Crystal record: LaPb2TaO6 (P4/mmm)

This crystal was built from ScPb2TaO6 (P4/mmm; itself made from SrTiO3 by substitution) by replacing Sc by La.

We optimised the atoms and lattice with plane-wave PBE in VASP, keeping the symmetry. We then ran r2SCAN (VASP) and PBEsol (GPAW) on the result. For comparison we relaxed it with the machine-learned potential SevenNet-0.

Computing times, on virtual CPUs of a shared server
Method | k-points | One run
PBE (VASP) | 7×7×3 | not given
PBEsol (GPAW) | 7×7×3 | 4 min on 2 CPUs
r2SCAN (VASP) | 7×7×3 | not given
SevenNet-0 | n/a | under 1 s on 1 CPU
One run is the wall time to compute the 10-atom cell from scratch, at fixed geometry with those k-points, plus any analysis of its bands, orbitals and charges, which differs between methods.

A machine-learned potential finds that this structure, once disturbed, distorts and gains at least 306 meV per atom. Spin-orbit coupling is left out of the properties listed below, though the crystal holds Pb.

Property | Method and value
Band gap (eV) | PBE gives 0.09, r2SCAN gives 0.38, PBEsol gives 0.00
Formation energy (eV/atom) | PBE gives −1.982, SevenNet-0 gives −2.033
Volume per atom (Å³) | PBE gives 16.55, SevenNet-0 gives 16.34
Highest TO phonon at Γ (cm⁻¹) | PBE gives 791, SevenNet-0 gives 788

The PBE gap is so narrow that the bands may be crossed or inverted.

At 0 K, PBE finds it unstable, with imaginary vibration at the zone centre (down to 329i cm⁻¹).

The crystal is tetragonal (P4/mmm). Its primitive cell in POSCAR format:
LaPb2TaO6
1.0
4.3633 0 0
0 4.3633 0
0 0 8.6944
O La Ta Pb
6 1 1 2
Direct
0 0.5 0
0.5 0 0
0.5 0.5 0.7797
0 0.5 0.5
0.5 0 0.5
0.5 0.5 0.2203
0.5 0.5 0.5
0.5 0.5 0
0 0 0.7343
0 0 0.2657

La has 6 O at 2.18 to 2.43 Å; Ta has 6 O at 1.92 to 2.18 Å.